Crystal record: Y2FeCoGe4 (C2)

Y2FeCoGe4 was modelled from Y2FeCoGe4 (Amm2) by rearranging the Fe and Co atoms into a pattern of space group C2.

How was it computed?
r2SCAN: meta-GGA DFT (our DFT code), gave the structure
HSE06: hybrid DFT (our DFT code), at the r2SCAN geometry
PBEsol: plane-wave DFT (our DFT code), relaxed for itself

Computing times, on virtual CPUs of a shared AMD EPYC server
Method | k-points | One run
r2SCAN (our DFT code) | 6×6×6 | 2.4 min on 12 CPUs
r2SCAN (GPAW) | 6×6×6 | not given
PBEsol (our DFT code) | 6×6×6 | 2.4 min on 8 CPUs
HSE06 (our DFT code) | 6×6×6 | 5.4 min on 16 CPUs
One run is the wall time to compute the 24-atom cell from scratch, at fixed geometry with those k-points, plus any analysis of its bands, orbitals and charges, which differs between methods.

The properties listed below are for a state with no moment on Co or Fe. HSE06 tends to make a metal's bands too wide and its moments too large, so a GGA is often nearer to measurement. The density of states is a broadened average over interpolated bands, and can be 20% or more from the value at the Fermi level itself.

Where are the atoms?
The crystal is monoclinic, C2 (No. 5), with a = 9.238 Å, b = 16.470 Å, c = 5.868 Å, β = 108.4°. Its sites are Fe 4c (0.334, 0.1248, 0.168), 2a (0, 0.2602, 0); Co 2b (0, 0.1229, 1/2), 4c (0.333, 0.2622, 0.666); Ge 4c (0.167, 0.1929, 0.830), 2b (0, 0.6938, 1/2), 4c (0.333, 0.9887, 0.166), 2b (0, 0.9874, 1/2), 2a (0, 0.3963, 0), 4c (0.166, 0.8978, 0.333), 2a (0, 0.6931, 0), 4c (0.166, 0.1921, 0.337); Y 4c (0.332, 0.3333, 0.166), 2b (0, 0.3328, 1/2), 4c (0.166, 0.5526, 0.333), 2a (0, 0.0522, 0).

What is known of its stability?
In r2SCAN another ordering, of space group P1, lies 15 meV/atom lower.

What does the calculation predict?
Property | Method and value
Formation energy (eV/atom) | r2SCAN gives −0.503, PBEsol gives −0.640
Volume per atom (Å³) | r2SCAN gives 17.65, PBEsol gives 17.30
Density of states within 0.4 eV of E_F (states/eV per atom) | r2SCAN gives 0.68, HSE06 gives 0.46, PBEsol gives 0.73

It has no band gap in r2SCAN. It has none in HSE06 either.